Relaxed structures: MoV3O8

Hydrostatic pressure was applied to MoV3O8. The atoms and the lattice relaxed at each pressure.

MoV3O8 (Cm), unstable to distortion according to a learned potential, relaxed in r2SCAN (our DFT code):
{"group": "Cm", "cell": {"a": 12.324, "b": 3.698, "c": 6.417, "beta": 110.37}, "sites": [["Mo", "2a", 0.4119, 0, 0.3475], ["O", "2a", 0.067, 0.5, 0.3385], ["O", "2a", 0.1313, 0, 0.6765], ["O", "2a", 0.1423, 0.5, 0.9911], ["O", "2a", 0.2352, 0, 0.3409], ["O", "2a", 0.2659, 0.5, 0.6656], ["O", "2a", 0.3577, 0, 0.0054], ["O", "2a", 0.3661, 0.5, 0.319], ["O", "2a", 0.4367, 0, 0.667], ["V", "2a", 0.0906, 0.5, 0.6543], ["V", "2a", 0.1946, 0.5, 0.261], ["V", "2a", 0.3007, 0, 0.7332]]}

MoV3O8 (Cm), unstable to distortion according to a learned potential, relaxed in LDA (our DFT code):
{"group": "Cm", "cell": {"a": 12.223, "b": 3.669, "c": 6.276, "beta": 110.57}, "sites": [["Mo", "2a", 0.4097, 0, 0.3433], ["O", "2a", 0.0647, 0.5, 0.3338], ["O", "2a", 0.1311, 0, 0.6739], ["O", "2a", 0.1457, 0.5, 0.9895], ["O", "2a", 0.2355, 0, 0.3439], ["O", "2a", 0.2652, 0.5, 0.6613], ["O", "2a", 0.3551, 0, 0.0062], ["O", "2a", 0.3654, 0.5, 0.3243], ["O", "2a", 0.4397, 0, 0.6732], ["V", "2a", 0.0925, 0.5, 0.6579], ["V", "2a", 0.1944, 0.5, 0.2668], ["V", "2a", 0.301, 0, 0.7259]]}

MoV3O8 (Cm), unstable to distortion according to a learned potential, relaxed in vdW-DF-C09 (SIESTA):
{"group": "Cm", "cell": {"a": 12.342, "b": 3.71, "c": 6.342, "beta": 110.56}, "sites": [["Mo", "2a", 0.4097, 0, 0.3453], ["O", "2a", 0.0643, 0.5, 0.3324], ["O", "2a", 0.1304, 0, 0.6729], ["O", "2a", 0.1468, 0.5, 0.9898], ["O", "2a", 0.2349, 0, 0.3463], ["O", "2a", 0.2655, 0.5, 0.659], ["O", "2a", 0.3542, 0, 0.0058], ["O", "2a", 0.3657, 0.5, 0.3242], ["O", "2a", 0.4403, 0, 0.6751], ["V", "2a", 0.0925, 0.5, 0.6562], ["V", "2a", 0.1944, 0.5, 0.2667], ["V", "2a", 0.3013, 0, 0.7263]]}

MoV3O8 (Cm), at 3 GPa, relaxed in r2SCAN (our DFT code):
{"group": "Cm", "cell": {"a": 12.281, "b": 3.686, "c": 6.365, "beta": 110.51}, "sites": [["Mo", "2a", 0.4116, 0, 0.3473], ["O", "2a", 0.0661, 0.5, 0.3357], ["O", "2a", 0.1309, 0, 0.6754], ["O", "2a", 0.1435, 0.5, 0.9901], ["O", "2a", 0.2349, 0, 0.3422], ["O", "2a", 0.2658, 0.5, 0.6638], ["O", "2a", 0.357, 0, 0.006], ["O", "2a", 0.3662, 0.5, 0.3207], ["O", "2a", 0.4378, 0, 0.6704], ["V", "2a", 0.0909, 0.5, 0.6546], ["V", "2a", 0.1947, 0.5, 0.2623], ["V", "2a", 0.3007, 0, 0.7314]]}

MoV3O8 (Cm), at 3 GPa, relaxed in LDA (our DFT code):
{"group": "Cm", "cell": {"a": 11.809, "b": 3.743, "c": 6.19, "beta": 110.33}, "sites": [["Mo", "2a", 0.403, 0, 0.3368], ["O", "2a", 0.0634, 0.5, 0.3309], ["O", "2a", 0.1187, 0, 0.6712], ["O", "2a", 0.1542, 0.5, 0.9946], ["O", "2a", 0.2275, 0, 0.3432], ["O", "2a", 0.2699, 0.5, 0.6592], ["O", "2a", 0.3457, 0, 0.0016], ["O", "2a", 0.384, 0.5, 0.3296], ["O", "2a", 0.4409, 0, 0.6769], ["V", "2a", 0.0969, 0.5, 0.663], ["V", "2a", 0.2015, 0.5, 0.2757], ["V", "2a", 0.2944, 0, 0.7175]]}

MoV3O8 (Cm), at 3 GPa, relaxed in vdW-DF-C09 (SIESTA):
{"group": "Cm", "cell": {"a": 12.288, "b": 3.698, "c": 6.298, "beta": 110.67}, "sites": [["Mo", "2a", 0.4094, 0, 0.3453], ["O", "2a", 0.0633, 0.5, 0.3293], ["O", "2a", 0.1299, 0, 0.6713], ["O", "2a", 0.1479, 0.5, 0.9888], ["O", "2a", 0.2345, 0, 0.3469], ["O", "2a", 0.2657, 0.5, 0.6579], ["O", "2a", 0.3531, 0, 0.0065], ["O", "2a", 0.3659, 0.5, 0.3262], ["O", "2a", 0.4415, 0, 0.6786], ["V", "2a", 0.093, 0.5, 0.6565], ["V", "2a", 0.1944, 0.5, 0.2676], ["V", "2a", 0.3014, 0, 0.725]]}

MoV3O8 (Cm), at 6 GPa, relaxed in r2SCAN (our DFT code):
{"group": "Cm", "cell": {"a": 12.235, "b": 3.674, "c": 6.322, "beta": 110.6}, "sites": [["Mo", "2a", 0.4114, 0, 0.3473], ["O", "2a", 0.0653, 0.5, 0.3332], ["O", "2a", 0.1305, 0, 0.6742], ["O", "2a", 0.1445, 0.5, 0.9892], ["O", "2a", 0.2347, 0, 0.3434], ["O", "2a", 0.2659, 0.5, 0.6625], ["O", "2a", 0.3563, 0, 0.0067], ["O", "2a", 0.3663, 0.5, 0.3222], ["O", "2a", 0.4386, 0, 0.6733], ["V", "2a", 0.0912, 0.5, 0.6549], ["V", "2a", 0.1947, 0.5, 0.2632], ["V", "2a", 0.3006, 0, 0.7301]]}

MoV3O8 (Cm), at 6 GPa, relaxed in vdW-DF-C09 (SIESTA):
{"group": "Cm", "cell": {"a": 12.231, "b": 3.688, "c": 6.255, "beta": 110.75}, "sites": [["Mo", "2a", 0.4089, 0, 0.3457], ["O", "2a", 0.0621, 0.5, 0.326], ["O", "2a", 0.1292, 0, 0.6693], ["O", "2a", 0.1496, 0.5, 0.9879], ["O", "2a", 0.234, 0, 0.3474], ["O", "2a", 0.266, 0.5, 0.6569], ["O", "2a", 0.3518, 0, 0.0071], ["O", "2a", 0.3663, 0.5, 0.3291], ["O", "2a", 0.4428, 0, 0.6823], ["V", "2a", 0.0935, 0.5, 0.6563], ["V", "2a", 0.1944, 0.5, 0.2683], ["V", "2a", 0.3015, 0, 0.7238]]}

MoV3O8 (Cm), at 9 GPa, relaxed in r2SCAN (our DFT code):
{"group": "Cm", "cell": {"a": 12.191, "b": 3.663, "c": 6.282, "beta": 110.71}, "sites": [["Mo", "2a", 0.4111, 0, 0.3474], ["O", "2a", 0.0644, 0.5, 0.3306], ["O", "2a", 0.13, 0, 0.6727], ["O", "2a", 0.1456, 0.5, 0.9884], ["O", "2a", 0.2344, 0, 0.3443], ["O", "2a", 0.2661, 0.5, 0.6613], ["O", "2a", 0.3553, 0, 0.0071], ["O", "2a", 0.3663, 0.5, 0.3237], ["O", "2a", 0.4397, 0, 0.6763], ["V", "2a", 0.0916, 0.5, 0.6552], ["V", "2a", 0.1948, 0.5, 0.2643], ["V", "2a", 0.3007, 0, 0.7287]]}

MoV3O8 (Cm), at 9 GPa, relaxed in LDA (our DFT code):
{"group": "Cm", "cell": {"a": 11.578, "b": 3.738, "c": 6.114, "beta": 110.29}, "sites": [["Mo", "2a", 0.1008, 0.5, 0.6669], ["O", "2a", 0.0577, 0.5, 0.3188], ["O", "2a", 0.1106, 0, 0.6674], ["O", "2a", 0.1584, 0.5, 0.9992], ["O", "2a", 0.2269, 0, 0.3407], ["O", "2a", 0.278, 0.5, 0.6591], ["O", "2a", 0.3417, 0, 0.0055], ["O", "2a", 0.3854, 0.5, 0.3307], ["O", "2a", 0.4371, 0, 0.6698], ["V", "2a", 0.2082, 0.5, 0.2873], ["V", "2a", 0.2943, 0, 0.7209], ["V", "2a", 0.4007, 0, 0.3338]]}

MoV3O8 (Cm), at 9 GPa, relaxed in vdW-DF-C09 (SIESTA):
{"group": "Cm", "cell": {"a": 12.175, "b": 3.679, "c": 6.218, "beta": 110.81}, "sites": [["Mo", "2a", 0.4085, 0, 0.3462], ["O", "2a", 0.061, 0.5, 0.3229], ["O", "2a", 0.1285, 0, 0.6673], ["O", "2a", 0.1512, 0.5, 0.9871], ["O", "2a", 0.2335, 0, 0.3478], ["O", "2a", 0.2662, 0.5, 0.6562], ["O", "2a", 0.3504, 0, 0.0076], ["O", "2a", 0.3667, 0.5, 0.3314], ["O", "2a", 0.444, 0, 0.6858], ["V", "2a", 0.094, 0.5, 0.6561], ["V", "2a", 0.1944, 0.5, 0.2687], ["V", "2a", 0.3016, 0, 0.7229]]}

MoV3O8 (Cm), at 12 GPa, relaxed in r2SCAN (our DFT code):
{"group": "Cm", "cell": {"a": 12.149, "b": 3.653, "c": 6.243, "beta": 110.79}, "sites": [["Mo", "2a", 0.4107, 0, 0.3474], ["O", "2a", 0.0634, 0.5, 0.3278], ["O", "2a", 0.1297, 0, 0.6714], ["O", "2a", 0.1468, 0.5, 0.9878], ["O", "2a", 0.2341, 0, 0.3452], ["O", "2a", 0.2661, 0.5, 0.66], ["O", "2a", 0.3542, 0, 0.0076], ["O", "2a", 0.3666, 0.5, 0.3259], ["O", "2a", 0.4408, 0, 0.6794], ["V", "2a", 0.092, 0.5, 0.6551], ["V", "2a", 0.1948, 0.5, 0.2651], ["V", "2a", 0.3007, 0, 0.7273]]}

MoV3O8 (Cm), at 12 GPa, relaxed in LDA (our DFT code):
{"group": "Cm", "cell": {"a": 11.493, "b": 3.731, "c": 6.08, "beta": 110.24}, "sites": [["Mo", "2a", 0.1022, 0.5, 0.6677], ["O", "2a", 0.0573, 0.5, 0.317], ["O", "2a", 0.1088, 0, 0.6669], ["O", "2a", 0.1597, 0.5, 0.9994], ["O", "2a", 0.2258, 0, 0.3408], ["O", "2a", 0.2803, 0.5, 0.6604], ["O", "2a", 0.3404, 0, 0.0056], ["O", "2a", 0.3868, 0.5, 0.3305], ["O", "2a", 0.4369, 0, 0.669], ["V", "2a", 0.2093, 0.5, 0.2891], ["V", "2a", 0.2923, 0, 0.7201], ["V", "2a", 0.4002, 0, 0.3335]]}

MoV3O8 (Cm), at 12 GPa, relaxed in vdW-DF-C09 (SIESTA):
{"group": "Cm", "cell": {"a": 12.118, "b": 3.671, "c": 6.18, "beta": 110.87}, "sites": [["Mo", "2a", 0.408, 0, 0.3465], ["O", "2a", 0.0598, 0.5, 0.3194], ["O", "2a", 0.1278, 0, 0.6654], ["O", "2a", 0.1529, 0.5, 0.9864], ["O", "2a", 0.2328, 0, 0.3479], ["O", "2a", 0.2665, 0.5, 0.6555], ["O", "2a", 0.3489, 0, 0.008], ["O", "2a", 0.3673, 0.5, 0.3344], ["O", "2a", 0.4454, 0, 0.6894], ["V", "2a", 0.0946, 0.5, 0.6558], ["V", "2a", 0.1943, 0.5, 0.2693], ["V", "2a", 0.3018, 0, 0.7218]]}
